Na2MgIrO4 (P2/m)

The starting structure is a calculated one from the Alexandria database (agm004764740).

Method
Structure relaxed by r2SCAN in our DFT code. Also run on that structure: MS-B86bl (VASP). Relaxed separately: PBEsol (our DFT code) and the machine-learned potential SevenNet-l3i5.

Computing times, on virtual CPUs of a shared AMD EPYC server
Method | k-points | One run
r2SCAN (our DFT code) | 8×12×8 | 45 s on 6 CPUs
r2SCAN (VASP) | 8×12×8 | not given
PBEsol (our DFT code) | 8×12×8 | 31 s on 4 CPUs
r2SCAN (our DFT code, second run) | 8×12×8 | 42 s on 2 CPUs
MS-B86bl (VASP) | 8×12×8 | not given
HSE06 (our DFT code) | 5×7×4 | 82 s on 2 CPUs
SevenNet-l3i5 | n/a | under 1 s on 1 CPU
One run is the wall time to compute the 8-atom cell from scratch, at fixed geometry with those k-points, plus any analysis of its bands, orbitals and charges, which differs between methods.

r2SCAN tends to overstate a metal's moments. r2SCAN often misses the gap of magnetic compounds like this one. MS-B86bl is a meta-GGA “made simple”, meant for molecules on metals. The density of states is a broadened average over interpolated bands, and can be 20% or more from the value at the Fermi level itself. The spins were started parallel, and another order may lie lower.

Structure
data_Na2MgIrO4
_symmetry_space_group_name_H-M 'P2/m'
_symmetry_Int_Tables_number 10
_cell_length_a 5.239
_cell_length_b 3.132
_cell_length_c 5.541
_cell_angle_alpha 90
_cell_angle_beta 108.95
_cell_angle_gamma 90
loop_
_atom_site_label
_atom_site_fract_x
_atom_site_fract_y
_atom_site_fract_z
O1 0.2422 0 0.7042
O2 0.2784 0.5 0.3005
Na1 0 0 0
Na2 0.5 0.5 0
Mg1 0 0.5 0.5
Ir1 0.5 0 0.5

Stability
At 0 K, PBEsol finds no imaginary vibration at the zone centre.

Properties
Formation energy (eV/atom): r2SCAN gives −1.771, PBEsol gives −1.618, SevenNet-l3i5 gives −1.566
Bulk modulus (GPa): PBEsol gives 112, SevenNet-l3i5 gives 102
Density of states within 0.4 eV of E_F (states/eV per atom): r2SCAN gives 0.31, PBEsol gives 0.45, MS-B86bl gives 0.38
Shear modulus (GPa): PBEsol gives 66, SevenNet-l3i5 gives 52